Computed properties of Fe15GaAl4 (P4/mmm)

The starting structure is a calculated one from the Alexandria database (agm006034094).

How was it computed?
r2SCAN: meta-GGA DFT (our DFT code), gave the structure
PBEsol: plane-wave DFT (our DFT code), relaxed for itself
PET-OMat-S: machine-learned potential, relaxed for itself
HSE06: hybrid DFT (our DFT code), relaxed for itself

Computing times, on virtual CPUs of a shared AMD EPYC server
Method | k-points | One run
r2SCAN (our DFT code) | 9×9×2 | 87 s on 8 CPUs
r2SCAN (VASP) | 9×9×2 | not given
PBEsol (our DFT code) | 9×9×2 | 79 s on 4 CPUs
r2SCAN (our DFT code, second run) | 9×9×2 | 1.7 min on 2 CPUs
HSE06 (our DFT code) | 9×9×2 | 1.9 min on 16 CPUs
HISS (our DFT code) | 9×9×2 | 3 min on 16 CPUs
PET-OMat-S | n/a | under 1 s on 1 CPU
PBEsol+DMFT (w2dynamics) | 10×10×2 | not given
One run is the wall time to compute the 20-atom cell from scratch, at fixed geometry with those k-points, plus any analysis of its bands, orbitals and charges, which differs between methods. DMFT's k-points and times are for primitive cells, which can have fewer atoms, and one run covers its bands and all the iterations of its loop.

r2SCAN tends to overstate a metal's moments. HSE06 tends to make a metal's bands too wide and its moments too large, so a GGA is often nearer to measurement. The density of states is a broadened average over interpolated bands, and can be 20% or more from the value at the Fermi level itself. The spins were started parallel, and another order may lie lower.

Where are the atoms?
The crystal is tetragonal (P4/mmm). Its primitive cell in POSCAR format:
Fe15GaAl4
1.0
3.6334 0 0
0 3.6334 0
0 0 18.3034
Al Fe Ga
4 15 1
Direct
0.5 0.5 0.2
0.5 0.5 0.8
0.5 0.5 0.4
0.5 0.5 0.6
0 0 0
0 0.5 0.5
0.5 0 0.5
0 0 0.1997
0 0 0.8003
0 0 0.4
0 0 0.6
0 0.5 0.1
0 0.5 0.9
0.5 0 0.1
0.5 0 0.9
0 0.5 0.2999
0 0.5 0.7001
0.5 0 0.2999
0.5 0 0.7001
0.5 0.5 0

What does the calculation predict?
Property | r2SCAN | PBEsol | PET-OMat-S | HSE06
Formation energy (eV/atom) | −0.167 | −0.169 | −0.180 | −0.157
Bulk modulus (GPa) | n/a | 181 | 127 | n/a
Density of states within 0.4 eV of E_F (states/eV per atom) | 0.45 | 0.72 | n/a | 0.36
Shear modulus (GPa) | n/a | 60 | 53 | n/a

What is known of its stability?
At 0 K, PBEsol finds no imaginary vibration at the zone centre.